Relaxed structures: MgPb7Se8

The amount of Sb in MgPb7Se8 was varied, by putting it in place of one Se atom (site 4 of 4) in cells of 32 and 16 atoms. In each cell the atoms and the lattice relaxed.

MgPb7Se8 (C2/m), relaxed in HSE06:
{"group": "C2/m", "cell": {"a": 28.186, "b": 4.303, "c": 7.503, "beta": 94.79}, "sites": [["Mg", "2c", 0, 0, 0.5], ["Pb", "2b", 0, 0.5, 0], ["Pb", "4i", 0.121, 0.5, 0.378], ["Pb", "4i", 0.1226, 0, 0.8682], ["Pb", "4i", 0.2493, 0.5, 0.753], ["Se", "4i", 0.055, 0.5, 0.6662], ["Se", "4i", 0.0575, 0, 0.211], ["Se", "4i", 0.1847, 0.5, 0.0532], ["Se", "4i", 0.187, 0, 0.5715]]}

Sb substituting for Se (site 4 of 4) in MgPb7Se8 (C2/m), 6.25% Sb, relaxed in r2SCAN:
32
Lattice="0.0092 8.5652 0.0078 0.6342 -4.2887 -7.5062 -14.2103 -2.1565 -0.0438" pbc="T T T"
Pb 0.624 -2.165 -7.487
Se -8.421 -4.291 -7.122
Se -8.373 -0.019 -7.132
Pb -2.83 -0.005 -6.586
Pb -2.935 4.27 -6.494
Se -12.048 -2.154 -5.961
Se -11.999 2.126 -5.927
Pb -6.612 -2.152 -5.68
Pb -6.622 2.133 -5.66
Se -1.115 -2.148 -5.001
Se -1.113 2.115 -5.004
Pb -10.349 -4.285 -4.708
Pb -10.351 -0.031 -4.69
Se -5.099 -0.008 -4.28
Se -4.969 4.269 -4.289
Mg -13.798 2.13 -3.876
Mg -13.868 -2.163 -3.803
Se -8.609 -2.162 -3.23
Se -8.611 2.136 -3.232
Pb -3.254 -2.092 -2.84
Pb -3.219 2.09 -2.848
Se -12.432 -0.036 -2.555
Se -12.433 4.3 -2.547
Pb -6.934 -0.005 -1.884
Pb -6.956 4.264 -1.854
Se -1.512 -0.004 -1.571
Sb -1.536 4.282 -1.552
Pb -10.648 -2.146 -1.051
Pb -10.644 2.126 -1.005
Se -5.212 2.119 -0.41
Se -5.202 6.423 -0.403
Pb 0.001 6.438 -0.002

Sb substituting for Se (site 4 of 4) in MgPb7Se8 (C2/m), 6.25% Sb, relaxed in PBEsol:
32
Lattice="0.0082 8.4705 0.0065 0.6284 -4.2403 -7.4047 -14.0474 -2.1312 -0.0409" pbc="T T T"
Pb 0.615 -2.138 -7.385
Pb 0.621 2.125 -7.393
Se -8.308 -4.24 -7.021
Se -8.282 -0.015 -7.024
Pb -2.787 -0.008 -6.485
Pb -2.864 4.221 -6.41
Se -11.899 -2.127 -5.891
Se -11.835 2.103 -5.881
Pb -6.56 -2.129 -5.601
Pb -6.573 2.113 -5.585
Se -1.107 -2.122 -4.931
Se -1.105 2.099 -4.937
Pb -10.204 -4.235 -4.639
Pb -10.196 -0.028 -4.625
Se -5.021 -0.003 -4.232
Se -4.919 4.224 -4.219
Mg -13.629 2.102 -3.833
Mg -13.717 -2.138 -3.743
Se -8.498 -2.137 -3.202
Se -8.511 2.114 -3.197
Pb -3.258 -2.071 -2.798
Pb -3.225 2.066 -2.799
Se -12.292 -0.033 -2.509
Se -12.284 4.249 -2.5
Pb -6.843 -0.004 -1.85
Pb -6.85 4.218 -1.826
Sb -1.51 4.237 -1.556
Se -1.51 -0.004 -1.53
Pb -10.549 -2.123 -1.03
Pb -10.56 2.106 -0.987
Se -5.147 2.099 -0.414
Se -5.145 6.352 -0.403

Sb substituting for Se (site 4 of 4) in MgPb7Se8 (C2/m), 6.25% Sb, relaxed in HSE06:
32
Lattice="0.01 8.5747 0.0068 0.6374 -4.2925 -7.4956 -14.1666 -2.1602 -0.033" pbc="T T T"
Pb 0.626 -2.161 -7.456
Pb 0.637 2.153 -7.484
Se -8.379 -4.299 -7.109
Se -8.34 -0.021 -7.122
Pb -2.813 -0.005 -6.573
Pb -2.929 4.274 -6.481
Se -12.016 -2.164 -5.941
Se -11.962 2.134 -5.915
Pb -6.582 -2.156 -5.669
Pb -6.59 2.141 -5.648
Se -1.119 -2.144 -4.997
Se -1.122 2.112 -5.004
Pb -10.321 -4.29 -4.683
Pb -10.326 -0.037 -4.666
Se -5.062 -0.016 -4.274
Se -4.948 4.274 -4.286
Mg -13.74 2.139 -3.862
Mg -13.826 -2.167 -3.781
Se -8.586 -2.161 -3.222
Se -8.587 2.134 -3.222
Pb -3.235 -2.084 -2.828
Pb -3.205 2.091 -2.843
Se -12.396 -0.037 -2.541
Se -12.389 4.298 -2.531
Pb -6.913 -0.003 -1.875
Pb -6.937 4.264 -1.843
Se -1.509 -0.002 -1.574
Sb -1.518 4.285 -1.56
Pb -10.601 -2.147 -1.045
Pb -10.605 2.13 -0.998
Se -5.203 2.12 -0.412
Se -5.187 6.431 -0.402

Sb substituting for Se (site 4 of 4) in MgPb7Se8 (C2/m), 12.5% Sb, relaxed in r2SCAN:
16
Lattice="0 4.2899 0 -0.6441 0 7.5233 14.2391 -2.145 0.0346" pbc="T T T"
Pb 14.182 0 0.086
Se 5.176 2.145 0.414
Pb 10.736 2.145 0.98
Se 1.585 0 1.605
Pb 6.947 0 1.876
Se 12.497 0 2.531
Pb 3.238 2.145 2.868
Se 8.502 2.145 3.272
Mg -0.204 0 3.662
Se 4.976 0 4.329
Pb 10.289 0 4.726
Se 1.155 2.145 4.996
Pb 6.632 2.145 5.689
Sb 12.074 2.145 5.994
Pb 2.922 0 6.525
Se 8.374 0 7.149

Sb substituting for Se (site 4 of 4) in MgPb7Se8 (C2/m), 12.5% Sb, relaxed in PBEsol:
16
Lattice="0 4.2426 0 -0.6368 0 7.4258 14.074 -2.1213 0.0337" pbc="T T T"
Pb 14.027 0 0.086
Se 5.116 2.121 0.421
Pb 10.632 2.121 0.976
Se 1.585 0 1.563
Pb 6.843 0 1.846
Se 12.337 0 2.511
Pb 3.231 2.121 2.834
Se 8.411 2.121 3.225
Mg -0.206 0 3.608
Se 4.924 0 4.265
Pb 10.132 0 4.656
Se 1.136 2.121 4.952
Pb 6.575 2.121 5.627
Sb 11.937 2.121 5.901
Pb 2.86 0 6.437
Se 8.275 0 7.058

Sb substituting for Se (site 4 of 4) in MgPb7Se8 (C2/m), 12.5% Sb, relaxed in HSE06:
16
Lattice="0 4.276 0 -0.6429 0 7.516 14.2406 -2.138 0.0368" pbc="T T T"
Pb 14.124 0 0.106
Se 5.199 2.138 0.396
Pb 10.729 2.138 0.994
Se 1.593 0 1.581
Pb 6.94 0 1.9
Se 12.511 0 2.528
Pb 3.218 2.138 2.863
Se 8.527 2.138 3.254
Mg -0.181 0 3.649
Se 4.99 0 4.318
Pb 10.248 0 4.772
Se 1.178 2.138 4.983
Pb 6.61 2.138 5.688
Sb 12.109 2.138 5.971
Pb 2.919 0 6.518
Se 8.39 0 7.144
